Relaxed structures from a DFT study of interstitial Na in Sc2O3 (Ia-3)

They can include metastable forms and reference structures, such as a clean host or a free molecule. Learned potentials proposed many of the starting structures, and made any amorphous part.

A periodic cell (NaO96Sc64, atomic moments summing to 0.7 μB), relaxed in r2SCAN:
161
Lattice="-9.8336 -9.8336 0 -9.8336 0 -9.8336 0 -9.8336 -9.8336" pbc="T T T"
O -11.291 -11.16 -18.649
Na -18.462 -18.461 -18.463
O -13.806 -13.349 -18.387
O -16.036 -15.676 -18.312
Sc -12.644 -14.745 -17.222
Sc -11.95 -9.819 -17.203
Sc -14.751 -12.296 -16.867
Sc -9.944 -7.284 -16.773
O -16.047 -13.821 -16.151
O -8.544 -8.884 -16.195
O -13.467 -10.773 -16.14
O -15.677 -18.311 -16.036
O -13.822 -16.151 -16.047
O -10.767 -11.218 -16.026
O -18.312 -16.035 -15.677
O -13.359 -13.465 -15.693
O -11.235 -8.521 -15.666
Sc -12.297 -16.866 -14.751
Sc -14.756 -14.755 -14.756
Sc -12.293 -11.941 -14.757
Sc -9.83 -9.835 -14.762
Sc -7.376 -7.729 -14.763
Sc -17.222 -12.643 -14.745
O -13.349 -18.386 -13.806
O -16.151 -16.046 -13.822
O -11.232 -13.461 -13.812
O -8.442 -11.125 -13.827
O -13.361 -8.551 -13.816
O -10.773 -16.14 -13.467
O -15.693 -13.359 -13.466
O -13.812 -11.232 -13.462
O -8.895 -8.438 -13.482
O -10.776 -6.313 -13.463
O -13.465 -15.693 -13.36
O -8.551 -13.816 -13.361
O -11.124 -10.765 -13.36
O -6.21 -8.9 -13.363
O -18.386 -13.806 -13.349
Sc -9.841 -12.29 -12.651
Sc -14.745 -17.221 -12.644
Sc -11.941 -14.756 -12.294
Sc -16.866 -14.75 -12.297
Sc -2.8 -9.891 -12.257
Sc -12.65 -9.84 -12.291
Sc -7.735 -9.837 -12.3
Sc -11.934 -4.933 -12.287
Sc -9.819 -17.203 -11.95
Sc -14.756 -12.293 -11.942
Sc -4.933 -12.287 -11.934
Sc -9.836 -7.383 -11.947
O -11.16 -18.648 -11.291
O -8.522 -15.666 -11.235
O -13.462 -13.812 -11.233
O -18.649 -11.291 -11.161
O -16.026 -10.766 -11.219
O -6.232 -10.77 -11.231
O -11.13 -8.903 -11.233
O -8.544 -5.872 -11.235
O -10.766 -13.36 -11.124
O -8.904 -11.233 -11.13
O -13.827 -8.442 -11.125
O -3.991 -8.45 -11.117
O -5.855 -6.314 -11.132
O -10.741 -3.597 -11.133
O -11.219 -16.026 -10.768
O -16.14 -13.466 -10.773
O -6.313 -13.462 -10.776
O -13.36 -11.124 -10.766
O -8.447 -8.553 -10.782
O -11.231 -6.232 -10.772
O -3.598 -11.133 -10.741
Sc -7.284 -16.772 -9.944
Sc -12.257 -2.8 -9.891
Sc -9.836 -14.761 -9.83
Sc -4.882 -14.713 -9.834
Sc -12.291 -12.65 -9.841
Sc -17.203 -11.949 -9.82
Sc -7.383 -11.946 -9.837
Sc -14.762 -9.83 -9.836
Sc -9.841 -9.84 -9.841
Sc -4.938 -9.829 -9.831
Sc -12.3 -7.734 -9.837
Sc -2.467 -7.712 -9.832
Sc -7.377 -7.031 -9.842
Sc -9.831 -4.938 -9.83
Sc -4.925 -4.924 -9.847
O -8.439 -13.481 -8.894
O -11.234 -11.129 -8.904
O -16.194 -8.543 -8.885
O -6.332 -8.546 -8.889
O -13.363 -6.209 -8.901
O -3.53 -6.203 -8.896
O -8.435 -3.649 -8.892
O -13.816 -13.36 -8.552
O -10.782 -8.447 -8.554
O -8.885 -16.194 -8.544
O -15.666 -11.235 -8.522
O -5.872 -11.234 -8.545
O -0.973 -8.448 -8.543
O -8.889 -6.331 -8.547
O -11.117 -3.99 -8.451
O -11.126 -13.826 -8.443
O -8.554 -10.782 -8.448
O -13.482 -8.894 -8.438
O -3.65 -8.891 -8.435
O -6.208 -5.854 -8.448
O -8.543 -0.973 -8.45
Sc -9.837 -12.299 -7.735
Sc -14.763 -7.376 -7.73
Sc -4.931 -7.379 -7.729
Sc -9.832 -2.467 -7.712
Sc -7.73 -14.762 -7.376
Sc -11.947 -9.836 -7.383
Sc -7.032 -9.841 -7.377
Sc -7.729 -4.931 -7.379
Sc -2.832 -4.91 -7.387
Sc -16.773 -9.943 -7.284
Sc -9.841 -7.376 -7.032
Sc -4.896 -2.486 -7.014
O -13.463 -10.776 -6.313
O -8.547 -8.888 -6.332
O -11.131 -5.855 -6.315
O -1.326 -5.804 -6.274
O -6.21 -3.988 -6.313
O -8.901 -13.363 -6.21
O -10.771 -11.231 -6.232
O -5.854 -8.448 -6.208
O -3.989 -6.313 -6.21
O -8.896 -3.529 -6.203
O -6.314 -11.131 -5.856
O -11.234 -8.544 -5.872
O -8.448 -6.208 -5.855
O -3.527 -3.635 -5.858
O -6.273 -1.326 -5.805
Sc -12.287 -11.933 -4.934
Sc -14.713 -9.833 -4.882
Sc -9.83 -9.831 -4.938
Sc -4.924 -9.846 -4.925
Sc -7.379 -7.728 -4.931
Sc -2.487 -7.013 -4.896
Sc -9.847 -4.924 -4.925
Sc -4.924 -4.924 -4.925
Sc 0 -4.881 -4.88
Sc -7.387 -2.831 -4.911
O -8.45 -11.117 -3.991
O -6.314 -6.209 -3.989
O -1.417 -3.619 -3.972
O -8.892 -8.435 -3.65
O -11.133 -10.74 -3.598
O -5.857 -3.527 -3.635
O -3.972 -1.416 -3.62
O -6.203 -8.896 -3.53
O -3.635 -5.858 -3.528
Sc -9.891 -12.257 -2.801
Sc -4.911 -7.386 -2.832
Sc -7.712 -9.832 -2.468
Sc -7.013 -4.895 -2.487
O -3.62 -3.971 -1.417
O -5.805 -6.273 -1.327
O -8.448 -8.543 -0.973
Sc -0.262 -0.262 -0.262

A periodic cell (NaO48Sc32, charge +1), relaxed in r2SCAN:
81
Lattice="0 0 -9.8336 0 9.8336 0 9.8336 0 0" pbc="T T T"
Sc 0.003 4.905 -9.821
Sc 4.923 9.826 -9.827
O 3.526 1.285 -8.903
O 6.29 3.608 -8.917
O 1.422 6.205 -8.897
O 8.431 8.552 -8.881
O 5.868 6.316 -8.551
O 8.899 1.421 -8.542
O 0.944 3.524 -8.539
O 3.97 8.433 -8.541
O 1.307 8.916 -8.461
O 6.211 0.945 -8.434
O 3.628 3.984 -8.44
O 8.553 5.87 -8.434
Sc 4.89 2.446 -7.737
Sc 0.133 7.396 -7.748
Sc 2.809 0.017 -7.379
Sc 7.747 0.13 -7.353
Sc 7.001 4.784 -7.397
Sc 2.107 4.896 -7.369
Na 7.376 7.372 -7.373
Sc 0.025 2.468 -7.012
Sc 4.784 7.354 -7.003
O 1.287 0.93 -6.308
O 8.54 3.971 -6.316
O 3.608 5.833 -6.288
O 6.198 8.877 -6.317
O 3.972 1.39 -6.21
O 5.851 3.495 -6.208
O 0.946 6.316 -6.209
O 8.88 8.43 -6.197
O 6.317 6.197 -5.866
O 3.492 8.542 -5.851
O 8.459 1.307 -5.833
O 1.389 3.629 -5.846
Sc 4.913 0.008 -4.929
Sc 2.456 2.104 -4.908
Sc 7.378 2.809 -4.898
Sc 4.929 4.914 -4.906
Sc 9.827 4.922 -4.922
Sc 2.447 7.013 -4.889
Sc 0.008 9.819 -4.915
Sc 7.352 7.746 -4.782
O 6.308 1.287 -3.984
O 3.526 3.624 -3.98
O 8.435 6.21 -3.968
O 1.391 8.54 -3.971
O 0.936 1.389 -3.625
O 8.903 3.525 -3.63
O 3.984 6.306 -3.628
O 5.832 8.46 -3.607
O 3.625 0.935 -3.527
O 6.21 3.969 -3.524
O 1.286 5.845 -3.526
O 8.543 8.898 -3.493
Sc 4.907 2.456 -2.812
Sc 0.02 7.371 -2.808
Sc 2.105 0.009 -2.456
Sc 2.813 4.906 -2.459
Sc 7.736 4.889 -2.469
Sc 7.013 0.025 -2.447
Sc 0.008 2.458 -2.105
Sc 4.897 7.377 -2.105
O 8.539 0.945 -1.392
O 1.291 3.978 -1.389
O 6.207 5.849 -1.421
O 3.63 8.903 -1.388
O 5.847 1.39 -1.286
O 3.981 3.525 -1.29
O 8.917 6.288 -1.308
O 0.931 8.443 -1.287
O 1.389 1.291 -0.935
O 8.441 3.627 -0.932
O 3.524 6.209 -0.943
O 6.315 8.539 -0.947
Sc 7.398 7.002 -0.133
Sc 9.821 0.002 -0.009
Sc 7.372 2.106 -0.018
Sc 2.461 2.811 -0.007
Sc 4.907 4.928 -0.002
Sc 2.47 7.736 -0.026

A periodic cell (NaO48Sc32, charge +1), relaxed in HSE06:
81
Lattice="0 0 -9.8336 0 9.8336 0 9.8336 0 0" pbc="T T T"
Sc 7.358 2.106 -9.826
Sc 9.825 4.908 -9.827
Sc 2.454 7.722 -9.827
Sc 4.907 9.83 -9.83
O 3.496 1.296 -8.887
O 6.298 3.618 -8.89
O 1.381 6.197 -8.887
O 8.411 8.507 -8.898
Na 1.275 1.278 -8.549
O 8.895 1.358 -8.54
O 0.935 3.498 -8.528
O 3.619 3.981 -8.48
O 5.854 6.293 -8.536
O 3.979 8.423 -8.516
O 1.283 8.896 -8.463
O 6.195 0.937 -8.441
O 8.536 5.833 -8.44
Sc 4.906 2.449 -7.726
Sc 9.828 7.359 -7.719
Sc 2.095 4.906 -7.375
Sc 6.998 4.914 -7.373
Sc 7.72 9.831 -7.369
Sc 2.906 9.717 -7.279
Sc 4.938 7.339 -7.006
Sc 9.716 2.549 -6.916
O 1.292 0.939 -6.327
O 8.496 4.011 -6.26
O 3.618 5.834 -6.306
O 6.207 8.886 -6.297
O 3.979 1.346 -6.202
O 5.833 3.518 -6.204
O 0.933 6.3 -6.206
O 8.892 8.452 -6.212
O 6.3 6.2 -5.851
O 8.423 1.307 -5.843
O 1.343 3.622 -5.842
O 3.562 8.499 -5.815
Sc 2.445 2.097 -4.917
Sc 7.338 2.818 -4.884
Sc 4.906 4.907 -4.916
Sc 9.822 4.931 -4.888
Sc 2.45 7 -4.911
Sc 7.374 7.725 -4.916
Sc 4.934 9.825 -4.893
Sc 9.829 9.827 -4.913
O 6.292 1.287 -3.968
O 3.516 3.619 -3.989
O 8.435 6.206 -3.969
O 1.385 8.537 -3.992
O 0.934 1.383 -3.627
O 8.884 3.526 -3.615
O 3.971 6.302 -3.624
O 5.854 8.437 -3.619
O 3.616 0.935 -3.524
O 6.199 3.974 -3.522
O 1.287 5.857 -3.532
O 8.533 8.89 -3.524
Sc 4.915 2.452 -2.825
Sc 9.82 7.357 -2.834
Sc 2.816 4.94 -2.485
Sc 2.102 9.832 -2.466
Sc 6.989 9.822 -2.466
Sc 7.726 4.91 -2.449
Sc 9.83 2.455 -2.102
Sc 4.909 7.374 -2.098
O 8.505 0.928 -1.412
O 1.307 3.982 -1.399
O 6.204 5.854 -1.388
O 3.61 8.893 -1.374
O 5.83 1.385 -1.286
O 4.009 3.564 -1.326
O 8.889 6.301 -1.288
O 0.926 8.412 -1.317
O 1.358 1.284 -0.929
O 8.449 3.611 -0.931
O 3.525 6.209 -0.939
O 6.298 8.536 -0.934
Sc 9.667 9.669 -0.157
Sc 2.546 2.908 -0.108
Sc 4.931 4.936 0
Sc 7.356 6.99 -0.003

A periodic cell (NaO48Sc32, charge -1), relaxed in HSE06:
81
Lattice="0 0 -9.8336 0 9.8336 0 9.8336 0 0" pbc="T T T"
Sc 4.882 0.018 -9.832
Sc 0.007 4.881 -9.82
Sc 2.461 7.725 -9.814
O 3.458 1.31 -8.865
O 6.309 3.637 -8.896
O 1.41 6.169 -8.881
O 8.388 8.515 -8.799
Na 1.168 1.167 -8.673
O 8.834 1.408 -8.534
O 0.975 3.457 -8.529
O 3.642 4.001 -8.48
O 8.563 5.843 -8.464
O 5.847 6.306 -8.534
O 3.985 8.446 -8.504
O 6.17 0.958 -8.431
O 1.305 8.832 -8.43
Sc 4.911 2.466 -7.726
Sc 0.004 7.367 -7.717
Sc 7.726 0.025 -7.379
Sc 2.113 4.91 -7.373
Sc 7.018 4.956 -7.41
Sc 2.903 9.731 -7.274
Sc 4.948 7.35 -7.017
Sc 9.733 2.565 -6.936
O 1.31 0.974 -6.382
O 8.514 4.038 -6.273
O 3.622 5.843 -6.302
O 6.214 8.902 -6.295
O 4.001 1.359 -6.198
O 5.843 3.537 -6.217
O 0.944 6.309 -6.201
O 8.912 8.459 -6.231
O 8.447 1.334 -5.855
O 6.309 6.212 -5.862
O 1.36 3.641 -5.839
O 3.567 8.513 -5.801
Sc 0.019 0.007 -4.958
Sc 4.97 0.003 -4.867
Sc 2.466 2.112 -4.929
Sc 7.35 2.822 -4.892
Sc 4.922 4.922 -4.917
Sc 0.004 4.971 -4.869
Sc 2.431 7.017 -4.883
Sc 7.387 7.753 -4.937
O 6.306 1.305 -3.993
O 3.538 3.622 -3.997
O 8.421 6.238 -3.965
O 1.376 8.562 -3.996
O 0.958 1.41 -3.67
O 8.525 8.987 -3.688
O 8.903 3.543 -3.626
O 3.978 6.308 -3.627
O 5.875 8.42 -3.601
O 3.638 0.944 -3.53
O 6.213 3.977 -3.532
O 1.306 5.846 -3.533
Sc 4.957 2.43 -2.822
Sc 9.675 7.489 -2.741
Sc 2.123 0.004 -2.473
Sc 2.823 4.947 -2.489
Sc 7.753 4.902 -2.453
Sc 7.098 9.675 -2.35
Sc 0.026 2.46 -2.113
Sc 4.903 7.387 -2.087
O 8.516 1.04 -1.452
O 1.336 3.984 -1.393
O 6.239 5.874 -1.42
O 3.608 8.911 -1.381
O 5.844 1.376 -1.276
O 4.04 3.566 -1.326
O 8.988 6.151 -1.314
O 1.04 8.387 -1.324
O 1.41 1.305 -1.007
O 8.459 3.608 -0.929
O 3.545 6.213 -0.937
O 6.152 8.525 -0.852
Sc 9.521 9.52 -0.319
Sc 7.489 7.097 -0.165
Sc 2.566 2.903 -0.107
Sc 7.368 2.123 -0.002
Sc 4.973 4.971 -0.002

A periodic cell (NaO48Sc32, charge -2, net moment 1 μB), relaxed in HSE06:
81
Lattice="0 0 -9.8336 0 9.8336 0 9.8336 0 0" pbc="T T T"
Sc 4.877 0.016 -9.831
Sc 0.009 4.877 -9.822
Sc 4.975 4.97 -9.828
Sc 2.455 7.729 -9.812
O 3.452 1.303 -8.867
O 6.319 3.639 -8.895
O 1.409 6.17 -8.892
O 8.383 8.51 -8.804
Na 1.166 1.165 -8.674
O 8.834 1.4 -8.544
O 0.973 3.452 -8.536
O 3.651 4.01 -8.468
O 8.563 5.837 -8.469
O 5.855 6.314 -8.536
O 3.982 8.435 -8.506
O 6.171 0.947 -8.431
O 1.295 8.833 -8.438
Sc 4.905 2.46 -7.73
Sc 0.007 7.363 -7.722
Sc 7.73 0.028 -7.385
Sc 2.11 4.905 -7.379
Sc 7.013 4.953 -7.402
Sc 2.905 9.739 -7.267
Sc 4.944 7.355 -7.014
Sc 9.74 2.572 -6.935
O 1.304 0.973 -6.388
O 8.517 4.05 -6.272
O 3.627 5.849 -6.3
O 6.214 8.907 -6.291
O 4.011 1.37 -6.189
O 5.849 3.541 -6.213
O 0.944 6.319 -6.199
O 8.908 8.453 -6.231
O 8.437 1.333 -5.858
O 6.311 6.215 -5.857
O 1.371 3.651 -5.829
O 3.567 8.517 -5.789
Sc 0.018 0.008 -4.962
Sc 4.971 0.011 -4.866
Sc 2.461 2.109 -4.934
Sc 7.355 2.824 -4.896
Sc 4.918 4.918 -4.922
Sc 0.012 4.973 -4.869
Sc 2.438 7.013 -4.886
Sc 7.382 7.759 -4.94
O 6.315 1.302 -3.985
O 3.541 3.627 -3.991
O 8.42 6.241 -3.968
O 1.371 8.563 -4.002
O 0.947 1.409 -3.669
O 8.523 8.991 -3.688
O 8.908 3.548 -3.627
O 3.983 6.309 -3.624
O 5.872 8.42 -3.598
O 3.641 0.944 -3.52
O 6.216 3.983 -3.53
O 1.303 5.854 -3.525
Sc 4.954 2.438 -2.826
Sc 9.678 7.49 -2.75
Sc 2.118 0.006 -2.477
Sc 2.825 4.943 -2.484
Sc 7.759 4.899 -2.457
Sc 7.09 9.676 -2.349
Sc 0.028 2.454 -2.11
Sc 4.9 7.382 -2.081
O 8.511 1.034 -1.456
O 1.333 3.981 -1.404
O 6.242 5.871 -1.42
O 3.608 8.908 -1.387
O 5.838 1.369 -1.276
O 4.052 3.566 -1.322
O 8.992 6.15 -1.317
O 1.035 8.383 -1.329
O 1.403 1.295 -1.006
O 8.454 3.607 -0.931
O 3.549 6.213 -0.932
O 6.151 8.522 -0.847
Sc 9.518 9.517 -0.321
Sc 7.491 7.089 -0.163
Sc 2.573 2.905 -0.1
Sc 7.364 2.118 0

A periodic cell (NaO48Sc32, net moment 1 μB), relaxed in HSE06:
81
Lattice="0 0 -9.8336 0 9.8336 0 9.8336 0 0" pbc="T T T"
Sc 4.887 0.004 -9.826
Sc 7.36 2.119 -9.825
Sc 9.83 4.89 -9.821
Sc 2.453 7.718 -9.815
O 3.463 1.296 -8.872
O 6.294 3.626 -8.887
O 1.391 6.171 -8.879
O 8.375 8.496 -8.813
Na 1.186 1.189 -8.637
O 8.839 1.384 -8.535
O 0.951 3.465 -8.53
O 3.627 3.989 -8.48
O 5.86 6.306 -8.54
O 3.982 8.432 -8.507
O 6.168 0.946 -8.432
O 8.546 5.83 -8.446
O 1.288 8.841 -8.441
Sc 4.897 2.453 -7.723
Sc 9.831 7.362 -7.707
Sc 7.715 0.011 -7.37
Sc 2.1 4.899 -7.373
Sc 7.004 4.929 -7.387
Sc 2.893 9.721 -7.276
Sc 4.941 7.345 -7.009
Sc 9.718 2.55 -6.93
O 1.293 0.953 -6.36
O 8.5 4.02 -6.262
O 3.616 5.837 -6.304
O 6.205 8.891 -6.292
O 3.986 1.346 -6.197
O 5.835 3.522 -6.206
O 0.936 6.297 -6.199
O 8.897 8.452 -6.209
O 6.3 6.201 -5.855
O 8.43 1.318 -5.84
O 1.344 3.629 -5.837
O 3.56 8.502 -5.805
Sc 0.003 0 -4.935
Sc 2.45 2.102 -4.926
Sc 7.343 2.816 -4.883
Sc 4.908 4.91 -4.915
Sc 9.822 4.948 -4.875
Sc 2.436 7.007 -4.896
Sc 7.378 7.736 -4.923
Sc 4.948 9.825 -4.877
O 6.304 1.285 -3.963
O 3.52 3.619 -3.988
O 8.42 6.217 -3.962
O 1.377 8.549 -3.995
O 0.943 1.394 -3.655
O 8.889 3.534 -3.618
O 3.968 6.302 -3.624
O 5.862 8.423 -3.608
O 8.532 8.928 -3.596
O 3.624 0.938 -3.529
O 6.199 3.971 -3.523
O 1.283 5.862 -3.52
Sc 4.927 2.438 -2.819
Sc 9.768 7.412 -2.795
Sc 2.116 0 -2.464
Sc 2.814 4.943 -2.48
Sc 7.733 4.902 -2.445
Sc 7.029 9.77 -2.413
Sc 0.009 2.456 -2.107
Sc 4.9 7.381 -2.09
O 8.494 1.012 -1.447
O 1.316 3.985 -1.393
O 6.215 5.864 -1.403
O 3.613 8.9 -1.374
O 5.827 1.379 -1.276
O 4.018 3.563 -1.323
O 8.925 6.229 -1.291
O 1.01 8.378 -1.329
O 1.382 1.29 -0.984
O 8.449 3.616 -0.926
O 3.532 6.207 -0.934
O 6.227 8.534 -0.897
Sc 9.55 9.553 -0.272
Sc 2.547 2.896 -0.105
Sc 7.41 7.031 -0.056
Sc 4.946 4.951 -0.001

A periodic cell (NaO48Sc32, charge +1), relaxed in DD-RSH-CAM:
81
Lattice="0 0 -9.8336 0 9.8336 0 9.8336 0 0" pbc="T T T"
Sc 7.359 2.106 -9.827
Sc 9.825 4.909 -9.828
Sc 2.452 7.721 -9.828
Sc 4.907 9.829 -9.831
O 3.498 1.299 -8.886
O 6.294 3.616 -8.888
O 1.374 6.2 -8.884
O 8.419 8.507 -8.901
Na 1.276 1.279 -8.548
O 8.896 1.356 -8.537
O 0.936 3.5 -8.525
O 3.617 3.979 -8.485
O 5.856 6.286 -8.534
O 3.975 8.429 -8.513
O 1.286 8.897 -8.466
O 6.198 0.939 -8.448
O 8.533 5.834 -8.445
Sc 4.907 2.449 -7.725
Sc 9.826 7.36 -7.718
Sc 2.096 4.907 -7.375
Sc 7.001 4.913 -7.371
Sc 7.719 9.83 -7.371
Sc 2.906 9.723 -7.282
Sc 4.938 7.339 -7.007
Sc 9.721 2.546 -6.916
O 1.295 0.94 -6.325
O 8.496 4.003 -6.257
O 3.616 5.836 -6.301
O 6.21 8.883 -6.292
O 3.977 1.342 -6.205
O 5.835 3.523 -6.206
O 0.935 6.296 -6.209
O 8.89 8.458 -6.215
O 6.294 6.202 -5.855
O 8.429 1.31 -5.847
O 1.339 3.62 -5.844
O 3.564 8.499 -5.822
Sc 2.445 2.098 -4.916
Sc 7.338 2.816 -4.884
Sc 4.907 4.908 -4.915
Sc 9.821 4.93 -4.89
Sc 2.451 7.002 -4.912
Sc 7.373 7.723 -4.915
Sc 4.933 9.825 -4.894
Sc 9.828 9.826 -4.913
O 6.285 1.29 -3.966
O 3.521 3.617 -3.987
O 8.442 6.208 -3.968
O 1.379 8.534 -3.99
O 0.937 1.377 -3.624
O 8.882 3.531 -3.612
O 3.968 6.297 -3.622
O 5.855 8.443 -3.617
O 3.614 0.938 -3.528
O 6.202 3.971 -3.527
O 1.29 5.859 -3.539
O 8.531 8.886 -3.528
Sc 4.914 2.453 -2.823
Sc 9.822 7.356 -2.832
Sc 2.814 4.94 -2.485
Sc 7.724 4.91 -2.45
Sc 2.103 9.83 -2.465
Sc 6.991 9.824 -2.468
Sc 9.829 2.454 -2.103
Sc 4.909 7.373 -2.1
O 8.504 0.925 -1.403
O 1.31 3.978 -1.393
O 6.207 5.856 -1.381
O 3.607 8.89 -1.369
O 5.832 1.379 -1.288
O 4.002 3.566 -1.326
O 8.885 6.296 -1.29
O 0.923 8.42 -1.317
O 1.356 1.288 -0.927
O 8.454 3.609 -0.934
O 3.53 6.212 -0.941
O 6.294 8.534 -0.938
Sc 2.543 2.908 -0.103
Sc 9.674 9.677 -0.149
Sc 4.931 4.935 -0.001
Sc 7.355 6.992 -0.001

A periodic cell (NaO48Sc32, charge -1), relaxed in DD-RSH-CAM:
81
Lattice="0 0 -9.8336 0 9.8336 0 9.8336 0 0" pbc="T T T"
Sc 0.004 4.881 -9.821
Sc 2.462 7.726 -9.815
O 3.46 1.311 -8.864
O 6.303 3.635 -8.894
O 1.403 6.173 -8.88
O 8.396 8.516 -8.797
Na 1.165 1.163 -8.676
O 8.834 1.405 -8.53
O 0.976 3.459 -8.528
O 3.638 3.997 -8.484
O 8.562 5.849 -8.467
O 5.844 6.296 -8.527
O 3.984 8.454 -8.501
O 6.173 0.959 -8.437
O 1.309 8.832 -8.433
Sc 4.912 2.466 -7.726
Sc 0.005 7.369 -7.714
Sc 7.726 0.025 -7.378
Sc 2.113 4.912 -7.373
Sc 7.02 4.955 -7.41
Sc 2.901 9.735 -7.277
Sc 4.946 7.35 -7.017
Sc 9.736 2.562 -6.938
O 1.312 0.975 -6.38
O 8.514 4.032 -6.27
O 3.619 5.845 -6.297
O 6.217 8.899 -6.29
O 3.997 1.355 -6.202
O 5.846 3.543 -6.221
O 0.946 6.303 -6.204
O 8.909 8.464 -6.234
O 8.455 1.337 -5.856
O 6.303 6.214 -5.865
O 1.356 3.637 -5.842
O 3.569 8.514 -5.807
Sc 0.019 0.004 -4.957
Sc 4.969 0.003 -4.868
Sc 2.467 2.112 -4.927
Sc 7.351 2.821 -4.894
Sc 4.921 4.921 -4.918
Sc 0.004 4.97 -4.87
Sc 2.43 7.019 -4.883
Sc 7.388 7.75 -4.936
O 6.297 1.312 -3.996
O 3.544 3.618 -3.994
O 8.428 6.24 -3.962
O 1.372 8.561 -3.99
O 0.959 1.403 -3.666
O 8.524 8.983 -3.698
O 8.9 3.549 -3.623
O 3.975 6.302 -3.624
O 5.878 8.427 -3.599
O 3.636 0.946 -3.536
O 6.215 3.974 -3.538
O 1.312 5.843 -3.543
Sc 4.957 2.429 -2.82
Sc 9.672 7.488 -2.732
Sc 2.126 0.004 -2.47
Sc 2.822 4.945 -2.489
Sc 7.751 4.903 -2.451
Sc 7.107 9.672 -2.351
Sc 0.026 2.461 -2.113
Sc 4.904 7.389 -2.089
O 8.517 1.042 -1.444
O 1.339 3.983 -1.385
O 6.241 5.877 -1.413
O 3.605 8.909 -1.376
O 5.85 1.372 -1.277
O 4.034 3.569 -1.325
O 8.984 6.141 -1.315
O 1.043 8.396 -1.323
O 1.407 1.309 -1.007
O 8.465 3.605 -0.931
O 3.55 6.216 -0.941
O 6.142 8.524 -0.855
Sc 9.519 9.519 -0.32
Sc 7.489 7.106 -0.168
Sc 2.563 2.901 -0.104
Sc 4.882 0.017 -0.002
Sc 7.371 2.125 -0.001
Sc 4.972 4.97 -0.002

A periodic cell (NaO48Sc32, charge -2, net moment 1 μB), relaxed in DD-RSH-CAM:
81
Lattice="0 0 -9.8336 0 9.8336 0 9.8336 0 0" pbc="T T T"
Sc 4.888 0.031 -9.817
Sc 7.347 2.125 -9.812
Sc 0.023 4.888 -9.807
Sc 2.46 7.719 -9.818
O 3.446 1.328 -8.863
O 6.291 3.643 -8.892
O 1.412 6.169 -8.886
O 8.404 8.514 -8.797
Na 1.168 1.167 -8.671
O 3.634 4.06 -8.595
O 8.83 1.399 -8.528
O 0.977 3.445 -8.511
O 8.563 5.845 -8.466
O 5.845 6.299 -8.534
O 3.986 8.45 -8.506
O 6.17 0.953 -8.429
O 1.312 8.829 -8.44
Sc 4.811 2.53 -7.671
Sc 0.027 7.346 -7.714
Sc 7.72 0.021 -7.379
Sc 7.016 4.954 -7.412
Sc 2.169 4.81 -7.309
Sc 2.914 9.719 -7.272
Sc 4.953 7.343 -7.017
Sc 9.72 2.567 -6.925
O 1.329 0.976 -6.394
O 8.496 4.038 -6.269
O 3.624 5.885 -6.303
O 6.228 8.88 -6.283
O 4.061 1.245 -6.207
O 5.886 3.537 -6.215
O 0.948 6.291 -6.196
O 8.925 8.46 -6.234
O 8.452 1.332 -5.853
O 6.306 6.207 -5.869
O 1.246 3.633 -5.778
O 3.57 8.496 -5.801
Sc 0.034 0.022 -4.951
Sc 2.531 2.168 -5.029
Sc 4.874 4.873 -4.966
Sc 7.344 2.821 -4.887
Sc 9.818 4.978 -4.866
Sc 2.428 7.015 -4.886
Sc 7.394 7.745 -4.941
Sc 4.974 9.817 -4.861
O 6.3 1.305 -3.994
O 3.538 3.624 -3.953
O 1.374 8.562 -3.994
O 8.416 6.249 -3.943
O 0.954 1.411 -3.67
O 8.531 8.987 -3.694
O 8.88 3.556 -3.612
O 3.97 6.304 -3.631
O 5.897 8.416 -3.591
O 3.644 0.948 -3.548
O 6.208 3.97 -3.534
O 1.306 5.845 -3.54
Sc 4.955 2.427 -2.824
Sc 9.673 7.495 -2.729
Sc 2.126 0.027 -2.494
Sc 2.822 4.952 -2.495
Sc 7.745 4.898 -2.446
Sc 7.112 9.672 -2.344
Sc 0.022 2.46 -2.12
Sc 4.899 7.394 -2.095
O 8.515 1.042 -1.435
O 1.333 3.985 -1.388
O 6.249 5.897 -1.424
O 3.606 8.924 -1.38
O 5.845 1.373 -1.276
O 4.039 3.57 -1.343
O 8.988 6.146 -1.31
O 1.043 8.404 -1.326
O 1.4 1.311 -1.01
O 3.558 6.227 -0.959
O 8.46 3.605 -0.915
O 6.146 8.529 -0.851
Sc 9.525 9.523 -0.315
Sc 7.496 7.11 -0.167
Sc 2.567 2.914 -0.12
Sc 4.98 4.974 -0.022
